Crystal record: MnNi5In4 (P4/mmm)

This crystal was modelled from MnRu5Al4 (P4/mmm) by replacing Ru by Ni, then replacing Al by In.

Method
VASP relaxed the cell in PBEsol, with PBE PAW potentials (Mn_pv, Ni, In_d), a 500 eV cutoff, Gaussian smearing of 0.1 eV. That geometry also served for mBEEF (VASP). A copy was also relaxed with the machine-learned potential PET-OMat-S.

Computing times, on virtual CPUs of a shared Intel Xeon server
Method | k-points | One run
PBEsol (VASP) | 11×11×2 | not given
r2SCAN (GPAW) | 11×11×2 | 50 min on 8 CPUs
mBEEF (VASP) | 11×11×2 | not given
PET-OMat-S | n/a | under 1 s on 1 CPU
PBEsol+DMFT (w2dynamics) | 12×12×2 | not given
One run is the wall time to compute the 10-atom cell from scratch, at fixed geometry with those k-points, plus any analysis of its bands, orbitals and charges, which differs between methods. DMFT's k-points and times are for primitive cells, which can have fewer atoms, and one run covers its bands and all the iterations of its loop.

The formation energy's elemental references include antiferromagnetic fcc Mn. mBEEF is a meta-GGA that was fitted to molecules, solids and adsorption together. The density of states is a broadened average over interpolated bands, and can be 20% or more from the value at the Fermi level itself. The spins were started parallel, and another order may lie lower.

Structure
data_MnNi5In4
_symmetry_space_group_name_H-M 'P4/mmm'
_symmetry_Int_Tables_number 123
_cell_length_a 3.056
_cell_length_b 3.056
_cell_length_c 15.275
_cell_angle_alpha 90
_cell_angle_beta 90
_cell_angle_gamma 90
loop_
_atom_site_label
_atom_site_fract_x
_atom_site_fract_y
_atom_site_fract_z
In1 0 0 0.1883
In2 0 0 0.3962
Mn1 0 0 0
Ni1 0.5 0.5 0.5
Ni2 0.5 0.5 0.0842
Ni3 0.5 0.5 0.2928

Properties
Formation energy (eV/atom): PBEsol gives −0.107, PET-OMat-S gives −0.085
Spin moment per atom (μB): PBEsol gives 0.40, mBEEF gives 0.47
Volume per atom (Å³): PBEsol gives 14.27, PET-OMat-S gives 14.92
Bulk modulus (GPa): PET-OMat-S gives 117
Density of states at E_F (states/eV per atom): PBEsol gives 0.54, mBEEF gives 0.53

It has no band gap in PBEsol, and the states at the Fermi level are mainly Ni d. Dynamical mean-field theory (PBEsol+DMFT in w2dynamics; U = 6 eV and J = 0.76 eV on Mn d; U = 8.5 eV and J = 0.93 eV on Ni d) describes the paramagnet at 600 K. Such results depend on U and J. The paramagnet is a metal whose carriers scatter off the localised d electrons of Mn, so no mass enhancement is given. It has unscreened d moments of up to 3.5 μB.

Stability
At 0 K, PET-OMat-S finds no imaginary vibration in a supercell of 40 atoms.